Relaxed structures: C2H2N2O

Hydrostatic pressure was applied to C2H2N2O. The atoms and the lattice relaxed at each pressure.

C2H2N2O (Pnma), relaxed in HSE06+D3 (VASP) (doubtful: two programs disagree under rVV10):
{"group": "Pnma", "cell": {"a": 8.368, "b": 5.351, "c": 7.156}, "sites": [["C", "4c", 0.1306, 0.25, 0.4465], ["C", "4c", 0.246, 0.25, 0.6025], ["H", "4c", 0.0127, 0.75, 0.1445], ["H", "4c", 0.0737, 0.75, 0.9116], ["N", "4c", 0.0339, 0.25, 0.3322], ["N", "4c", 0.1036, 0.75, 0.0492], ["O", "4c", 0.1939, 0.25, 0.7633]]}

C2H2N2O (Pnma), relaxed in rVV10 (VASP) (doubtful: it relaxed to a cell whose proportions differ from the given one's by over 8%):
{"group": "Pnma", "cell": {"a": 8.54, "b": 4.993, "c": 7.035}, "sites": [["C", "4c", 0.1338, 0.25, 0.4461], ["C", "4c", 0.2472, 0.25, 0.6049], ["H", "4c", 0.0139, 0.75, 0.1503], ["H", "4c", 0.073, 0.75, 0.9111], ["N", "4c", 0.034, 0.25, 0.3335], ["N", "4c", 0.1035, 0.75, 0.0522], ["O", "4c", 0.195, 0.25, 0.7711]]}

C2H2N2O (Pnma), relaxed in PBEsol+D4 (our DFT code):
{"group": "Pnma", "cell": {"a": 8.267, "b": 5.267, "c": 7.09}, "sites": [["C", "4c", 0.1309, 0.25, 0.4444], ["C", "4c", 0.2474, 0.25, 0.6019], ["H", "4c", 0.0057, 0.75, 0.1473], ["H", "4c", 0.0684, 0.75, 0.9079], ["N", "4c", 0.0303, 0.25, 0.3307], ["N", "4c", 0.0995, 0.75, 0.0492], ["O", "4c", 0.1939, 0.25, 0.7651]]}

C2H2N2O (Pnma), relaxed in r2SCAN+D3(BJ)-ATM (our DFT code):
{"group": "Pnma", "cell": {"a": 8.522, "b": 5.076, "c": 7.084}, "sites": [["C", "4c", 0.1329, 0.25, 0.4454], ["C", "4c", 0.2454, 0.25, 0.6041], ["H", "4c", 0.0179, 0.75, 0.1501], ["H", "4c", 0.0751, 0.75, 0.9136], ["N", "4c", 0.0357, 0.25, 0.3327], ["N", "4c", 0.1059, 0.75, 0.0523], ["O", "4c", 0.193, 0.25, 0.7659]]}

C2H2N2O (Pnma), relaxed in LDA (CP2K):
{"group": "Pnma", "cell": {"a": 8.204, "b": 4.892, "c": 6.935}, "sites": [["C", "4c", 0.1328, 0.25, 0.4441], ["C", "4c", 0.2488, 0.25, 0.6034], ["H", "4c", 0.001, 0.75, 0.1516], ["H", "4c", 0.0655, 0.75, 0.9057], ["N", "4c", 0.0314, 0.25, 0.3281], ["N", "4c", 0.0974, 0.75, 0.0513], ["O", "4c", 0.194, 0.25, 0.7706]]}

C2H2N2O (Pnma), at 1 GPa, relaxed in HSE06+D3 (VASP) (doubtful: two programs disagree under rVV10):
{"group": "Pnma", "cell": {"a": 8.367, "b": 5.087, "c": 7.019}, "sites": [["C", "4c", 0.1307, 0.25, 0.4482], ["C", "4c", 0.2469, 0.25, 0.6059], ["H", "4c", 0.0113, 0.75, 0.1461], ["H", "4c", 0.0746, 0.75, 0.9099], ["N", "4c", 0.0327, 0.25, 0.3334], ["N", "4c", 0.1034, 0.75, 0.0505], ["O", "4c", 0.1957, 0.25, 0.7704]]}

C2H2N2O (Pnma), at 1 GPa, relaxed in rVV10 (VASP) (doubtful: it relaxed to a cell whose proportions differ from the given one's by over 8%):
{"group": "Pnma", "cell": {"a": 8.556, "b": 4.773, "c": 6.931}, "sites": [["C", "4c", 0.1343, 0.25, 0.4465], ["C", "4c", 0.2477, 0.25, 0.6071], ["H", "4c", 0.0139, 0.75, 0.1525], ["H", "4c", 0.0735, 0.75, 0.9103], ["N", "4c", 0.0336, 0.25, 0.3339], ["N", "4c", 0.1036, 0.75, 0.0536], ["O", "4c", 0.1956, 0.25, 0.7759]]}

C2H2N2O (Pnma), at 1 GPa, relaxed in r2SCAN+D3(BJ) (our DFT code) (doubtful: it relaxed to a cell whose proportions differ from the given one's by over 8%):
{"group": "Pnma", "cell": {"a": 8.53, "b": 4.793, "c": 6.95}, "sites": [["C", "4c", 0.1334, 0.25, 0.4463], ["C", "4c", 0.2463, 0.25, 0.6069], ["H", "4c", 0.017, 0.75, 0.1521], ["H", "4c", 0.0757, 0.75, 0.9119], ["N", "4c", 0.0348, 0.25, 0.3335], ["N", "4c", 0.1057, 0.75, 0.0535], ["O", "4c", 0.1945, 0.25, 0.7723]]}

C2H2N2O (Pnma), at 1 GPa, relaxed in PBEsol+D4 (our DFT code):
{"group": "Pnma", "cell": {"a": 8.323, "b": 4.887, "c": 6.938}, "sites": [["C", "4c", 0.1325, 0.25, 0.4451], ["C", "4c", 0.2484, 0.25, 0.6054], ["H", "4c", 0.006, 0.75, 0.1505], ["H", "4c", 0.0694, 0.75, 0.9069], ["N", "4c", 0.031, 0.25, 0.331], ["N", "4c", 0.1, 0.75, 0.0515], ["O", "4c", 0.1951, 0.25, 0.7723]]}

C2H2N2O (Pnma), at 1 GPa, relaxed in r2SCAN+D3(BJ)-ATM (our DFT code):
{"group": "Pnma", "cell": {"a": 8.526, "b": 4.822, "c": 6.96}, "sites": [["C", "4c", 0.1334, 0.25, 0.4464], ["C", "4c", 0.2463, 0.25, 0.6068], ["H", "4c", 0.0169, 0.75, 0.1519], ["H", "4c", 0.0755, 0.75, 0.912], ["N", "4c", 0.0348, 0.25, 0.3335], ["N", "4c", 0.1056, 0.75, 0.0534], ["O", "4c", 0.1945, 0.25, 0.7719]]}

C2H2N2O (Pnma), at 2 GPa, relaxed in HSE06+D3 (VASP) (doubtful: two programs disagree under rVV10):
{"group": "Pnma", "cell": {"a": 8.375, "b": 4.887, "c": 6.918}, "sites": [["C", "4c", 0.1312, 0.25, 0.4491], ["C", "4c", 0.2477, 0.25, 0.6083], ["H", "4c", 0.0105, 0.75, 0.1476], ["H", "4c", 0.075, 0.75, 0.9087], ["N", "4c", 0.0322, 0.25, 0.3341], ["N", "4c", 0.1032, 0.75, 0.0516], ["O", "4c", 0.1968, 0.25, 0.7754]]}

C2H2N2O (Pnma), at 2 GPa, relaxed in rVV10 (VASP) (doubtful: it relaxed to a cell whose proportions differ from the given one's by over 8%):
{"group": "Pnma", "cell": {"a": 8.56, "b": 4.622, "c": 6.859}, "sites": [["C", "4c", 0.1347, 0.25, 0.4466], ["C", "4c", 0.248, 0.25, 0.6084], ["H", "4c", 0.0136, 0.75, 0.154], ["H", "4c", 0.0737, 0.75, 0.9096], ["N", "4c", 0.0329, 0.25, 0.3343], ["N", "4c", 0.1036, 0.75, 0.0544], ["O", "4c", 0.1961, 0.25, 0.7791]]}

C2H2N2O (Pnma), at 2 GPa, relaxed in r2SCAN+D3(BJ) (our DFT code) (doubtful: two programs disagree under rVV10):
{"group": "Pnma", "cell": {"a": 8.522, "b": 4.633, "c": 6.871}, "sites": [["C", "4c", 0.1338, 0.25, 0.4465], ["C", "4c", 0.2469, 0.25, 0.6083], ["H", "4c", 0.0162, 0.75, 0.1535], ["H", "4c", 0.0755, 0.75, 0.9109], ["N", "4c", 0.034, 0.25, 0.3338], ["N", "4c", 0.1052, 0.75, 0.0542], ["O", "4c", 0.1952, 0.25, 0.7758]]}

C2H2N2O (Pnma), at 2 GPa, relaxed in PBEsol+D4 (our DFT code):
{"group": "Pnma", "cell": {"a": 8.345, "b": 4.679, "c": 6.845}, "sites": [["C", "4c", 0.1333, 0.25, 0.4452], ["C", "4c", 0.2489, 0.25, 0.6072], ["H", "4c", 0.006, 0.75, 0.1525], ["H", "4c", 0.0699, 0.75, 0.9061], ["N", "4c", 0.0309, 0.25, 0.3311], ["N", "4c", 0.1001, 0.75, 0.0528], ["O", "4c", 0.1958, 0.25, 0.7765]]}

C2H2N2O (Pnma), at 2 GPa, relaxed in r2SCAN+D3(BJ)-ATM (our DFT code):
{"group": "Pnma", "cell": {"a": 8.521, "b": 4.655, "c": 6.881}, "sites": [["C", "4c", 0.1337, 0.25, 0.4465], ["C", "4c", 0.2469, 0.25, 0.6082], ["H", "4c", 0.0162, 0.75, 0.1533], ["H", "4c", 0.0755, 0.75, 0.911], ["N", "4c", 0.0341, 0.25, 0.3337], ["N", "4c", 0.1052, 0.75, 0.0542], ["O", "4c", 0.1952, 0.25, 0.7754]]}

C2H2N2O (Pnma), at 3 GPa, relaxed in HSE06+D3 (VASP):
{"group": "Pnma", "cell": {"a": 8.376, "b": 4.735, "c": 6.852}, "sites": [["C", "4c", 0.1317, 0.25, 0.4489], ["C", "4c", 0.248, 0.25, 0.6094], ["H", "4c", 0.0103, 0.75, 0.1492], ["H", "4c", 0.0749, 0.75, 0.9083], ["N", "4c", 0.032, 0.25, 0.3338], ["N", "4c", 0.103, 0.75, 0.0525], ["O", "4c", 0.197, 0.25, 0.7782]]}

C2H2N2O (Pnma), at 3 GPa, relaxed in rVV10 (VASP):
{"group": "Pnma", "cell": {"a": 8.557, "b": 4.504, "c": 6.807}, "sites": [["C", "4c", 0.1349, 0.25, 0.4465], ["C", "4c", 0.2482, 0.25, 0.6091], ["H", "4c", 0.0135, 0.75, 0.1551], ["H", "4c", 0.0739, 0.75, 0.9091], ["N", "4c", 0.0324, 0.25, 0.3344], ["N", "4c", 0.1036, 0.75, 0.055], ["O", "4c", 0.1962, 0.25, 0.7812]]}

C2H2N2O (Pnma), at 3 GPa, relaxed in r2SCAN+D3(BJ) (our DFT code):
{"group": "Pnma", "cell": {"a": 8.511, "b": 4.511, "c": 6.814}, "sites": [["C", "4c", 0.134, 0.25, 0.4465], ["C", "4c", 0.2473, 0.25, 0.6092], ["H", "4c", 0.0156, 0.75, 0.1544], ["H", "4c", 0.0754, 0.75, 0.9101], ["N", "4c", 0.0333, 0.25, 0.3339], ["N", "4c", 0.1049, 0.75, 0.0547], ["O", "4c", 0.1957, 0.25, 0.7782]]}

C2H2N2O (Pnma), at 3 GPa, relaxed in PBEsol+D4 (our DFT code):
{"group": "Pnma", "cell": {"a": 8.356, "b": 4.531, "c": 6.777}, "sites": [["C", "4c", 0.134, 0.25, 0.4451], ["C", "4c", 0.2494, 0.25, 0.6083], ["H", "4c", 0.0058, 0.75, 0.1541], ["H", "4c", 0.0699, 0.75, 0.9055], ["N", "4c", 0.0307, 0.25, 0.3313], ["N", "4c", 0.1, 0.75, 0.0537], ["O", "4c", 0.1962, 0.25, 0.7794]]}

C2H2N2O (Pnma), at 3 GPa, relaxed in r2SCAN+D3(BJ)-ATM (our DFT code):
{"group": "Pnma", "cell": {"a": 8.51, "b": 4.532, "c": 6.822}, "sites": [["C", "4c", 0.1339, 0.25, 0.4465], ["C", "4c", 0.2473, 0.25, 0.6091], ["H", "4c", 0.0155, 0.75, 0.1543], ["H", "4c", 0.0753, 0.75, 0.9102], ["N", "4c", 0.0335, 0.25, 0.3339], ["N", "4c", 0.1049, 0.75, 0.0546], ["O", "4c", 0.1956, 0.25, 0.7778]]}

C2H2N2O (Pnma), at 4 GPa, relaxed in HSE06+D3 (VASP):
{"group": "Pnma", "cell": {"a": 8.375, "b": 4.612, "c": 6.796}, "sites": [["C", "4c", 0.1322, 0.25, 0.4488], ["C", "4c", 0.2485, 0.25, 0.6103], ["H", "4c", 0.0099, 0.75, 0.1504], ["H", "4c", 0.0748, 0.75, 0.9077], ["N", "4c", 0.0318, 0.25, 0.3338], ["N", "4c", 0.1028, 0.75, 0.0532], ["O", "4c", 0.1974, 0.25, 0.7805]]}

C2H2N2O (Pnma), at 4 GPa, relaxed in rVV10 (VASP):
{"group": "Pnma", "cell": {"a": 8.548, "b": 4.409, "c": 6.768}, "sites": [["C", "4c", 0.1352, 0.25, 0.4461], ["C", "4c", 0.2486, 0.25, 0.6095], ["H", "4c", 0.013, 0.75, 0.1559], ["H", "4c", 0.0735, 0.75, 0.9085], ["N", "4c", 0.0321, 0.25, 0.3343], ["N", "4c", 0.1032, 0.75, 0.0553], ["O", "4c", 0.1965, 0.25, 0.7826]]}

C2H2N2O (Pnma), at 4 GPa, relaxed in r2SCAN+D3(BJ) (our DFT code):
{"group": "Pnma", "cell": {"a": 8.502, "b": 4.41, "c": 6.77}, "sites": [["C", "4c", 0.1342, 0.25, 0.4461], ["C", "4c", 0.2476, 0.25, 0.6096], ["H", "4c", 0.0152, 0.75, 0.1553], ["H", "4c", 0.0752, 0.75, 0.9094], ["N", "4c", 0.0328, 0.25, 0.3339], ["N", "4c", 0.1046, 0.75, 0.055], ["O", "4c", 0.1958, 0.25, 0.7798]]}

C2H2N2O (Pnma), at 4 GPa, relaxed in PBEsol+D4 (our DFT code):
{"group": "Pnma", "cell": {"a": 8.361, "b": 4.416, "c": 6.724}, "sites": [["C", "4c", 0.1346, 0.25, 0.4448], ["C", "4c", 0.2497, 0.25, 0.6091], ["H", "4c", 0.0057, 0.75, 0.1553], ["H", "4c", 0.0699, 0.75, 0.9049], ["N", "4c", 0.0304, 0.25, 0.3315], ["N", "4c", 0.0999, 0.75, 0.0544], ["O", "4c", 0.1965, 0.25, 0.7816]]}

C2H2N2O (Pnma), at 4 GPa, relaxed in r2SCAN+D3(BJ)-ATM (our DFT code):
{"group": "Pnma", "cell": {"a": 8.5, "b": 4.431, "c": 6.776}, "sites": [["C", "4c", 0.1341, 0.25, 0.4463], ["C", "4c", 0.2476, 0.25, 0.6096], ["H", "4c", 0.015, 0.75, 0.155], ["H", "4c", 0.0752, 0.75, 0.9095], ["N", "4c", 0.0329, 0.25, 0.3339], ["N", "4c", 0.1046, 0.75, 0.055], ["O", "4c", 0.1959, 0.25, 0.7796]]}

C2H2N2O (Pnma), at 4 GPa, relaxed in LDA (CP2K):
{"group": "Pnma", "cell": {"a": 8.25, "b": 4.337, "c": 6.672}, "sites": [["C", "4c", 0.135, 0.25, 0.4446], ["C", "4c", 0.2494, 0.75, 0.1083], ["H", "4c", 0.0001, 0.75, 0.156], ["H", "4c", 0.0668, 0.75, 0.9025], ["N", "4c", 0.0298, 0.25, 0.33], ["N", "4c", 0.0975, 0.75, 0.0544], ["O", "4c", 0.1965, 0.25, 0.7827]]}
